Computed properties of CsNaHgSe2 (I-4m2)

CsNaHgSe2 was built from CsLiHgSe2 (I-4m2) by replacing Li by Na.

How was it computed?
We optimised the atoms and lattice with plane-wave HSE06 in our DFT code, keeping the symmetry. We then ran RPA@r2SCAN (VASP) on the result. For comparison we relaxed it with r2SCAN (our DFT code).

Computing times, on virtual CPUs of a shared AMD EPYC server
Method | k-points | One run
HSE06 (our DFT code) | 6×6×6 | 55 s on 4 CPUs
HSE06 (VASP) | 4×4×4 | not given
r2SCAN (our DFT code) | 6×6×6 | 44 s on 1 CPU
MS1 (VASP) | 6×6×6 | not given
LAK (VASP) | 6×6×6 | not given
r2SCAN0 (VASP) | 3×3×3 | not given
RPA@r2SCAN (VASP) | n/a | not given
One run is the wall time to compute the 5-atom cell from scratch, at fixed geometry with those k-points, plus any analysis of its bands, orbitals and charges, which differs between methods. Semilocal runs correct the energies, forces and stresses of HSE06 (VASP) for a coarse k-mesh, and a single run's time leaves them out. The RPA's time for a cell covers about twenty starts of its program, on the primitive cell and several k-meshes, which count as one run.

Spin-orbit coupling is left out of the properties listed below, though the crystal holds Hg. The RPA's numerical error is about 5 meV per atom in a crystal with a clear gap and 15 in one without, or at times three times that, so it doesn't resolve smaller differences.

Where are the atoms?
{"space_group": "I-4m2 (No. 119)", "abc_angstrom": [4.58, 4.58, 14.929], "angles": [90, 90, 90], "sites": [["Na", "2c", 0, 0.5, 0.25], ["Se", "4e", 0, 0, 0.3559], ["Cs", "2a", 0, 0, 0], ["Hg", "2d", 0.5, 0, 0.25]]}

What does the calculation predict?
Property | HSE06 | r2SCAN | RPA@r2SCAN
Band gap (eV) | 1.39 | 0.96 | n/a
Formation energy (eV/atom) | −0.931 | −0.991 | −0.980
Volume per atom (Å³) | 31.32 | 30.91 | n/a
Harmonic-mean electron mass (m_e) | n/a | 0.179 | n/a

In HSE06 the gap is direct; the valence edge is mainly Se p; the conduction edge is mainly Hg s and Se p. r2SCAN0 typically makes a semiconductor's gap 0.7 eV too wide. The hybrid r2SCAN0 in the program VASP disagrees on the band gap, giving 2.19 eV. PBEsol+D3(BJ) in the program GPAW disagrees on the volume per atom, giving 27.72 Å³.

What is known of its stability?
At 0 K, PBEsol in our DFT code finds no imaginary vibration at the zone centre.